Mg3InHf4Co6 (Pm)

Mg3InHf4Co6 was modelled from Mg2Hf2Pt3 (R3m) by replacing 25% of the Mg by Cd in an ordered pattern, then replacing Pt by Co, then replacing Cd by In.

Method
The geometry is from r2SCAN (our DFT code, 500 eV cutoff) under symmetry constraints. Values from the hybrid HSE06 (our DFT code) and PBEsol (our DFT code) follow a separate relaxation.

Computing times, on virtual CPUs of a shared AMD EPYC server
Method | k-points | One run
r2SCAN (our DFT code) | 8×5×5 | 3.1 min on 2 CPUs
r2SCAN (VASP) | 8×5×5 | not given
PBEsol (our DFT code) | 8×5×5 | 1.9 min on 2 CPUs
r2SCAN (our DFT code, second run) | 8×5×5 | 3.5 min on 4 CPUs
HISS (our DFT code) | 8×5×5 | 3.4 min on 12 CPUs
HSE06 (our DFT code) | 8×5×5 | 2.3 min on 16 CPUs
One run is the wall time to compute the 14-atom cell from scratch, at fixed geometry with those k-points, plus any analysis of its bands, orbitals and charges, which differs between methods.

The properties listed below are for a state with no moment on Co. HSE06 tends to make a metal's bands too wide and its moments too large, so a GGA is often nearer to measurement. The density of states is a broadened average over interpolated bands, and can be 20% or more from the value at the Fermi level itself. A review of the runs doubts the density of states, as the average over energy may be far from the value at the Fermi level itself, and can even change the other way.

Structure
Monoclinic, Pm (No. 6), with a = 7.344 Å, b = 4.335 Å, c = 7.511 Å, β = 109.9°
In 1a (0.006, 0, 0.002)
Mg 1b (0.999, 1/2, 0.500), 1a (0.483, 0, 0.495), 1b (0.480, 1/2, 0.993)
Hf 1b (0.723, 1/2, 0.740), 1a (0.723, 0, 0.242), 1a (0.247, 0, 0.745), 1b (0.247, 1/2, 0.253)
Co 1a (0.100, 0, 0.369), 1b (0.101, 1/2, 0.864), 1b (0.863, 1/2, 0.123), 1a (0.866, 0, 0.620), 1a (0.626, 0, 0.875), 1b (0.628, 1/2, 0.376)

Properties
Property | Method and value
Formation energy (eV/atom) | r2SCAN gives 0.016, HSE06 gives 0.154, PBEsol gives −0.091
Volume per atom (Å³) | r2SCAN gives 16.06, HSE06 gives 15.95, PBEsol gives 15.83
Density of states within 0.4 eV of E_F (states/eV per atom) | r2SCAN gives 0.80, HSE06 gives 0.59, PBEsol gives 0.82

It has no band gap in r2SCAN. It has none in HISS or HSE06 either. VdW-DF2 in the program VASP disagrees on the volume per atom, giving 17.34 Å³.

Stability
At 0 K, the machine-learned potential PET-OMat-S finds no imaginary vibration in a supercell of 28 atoms.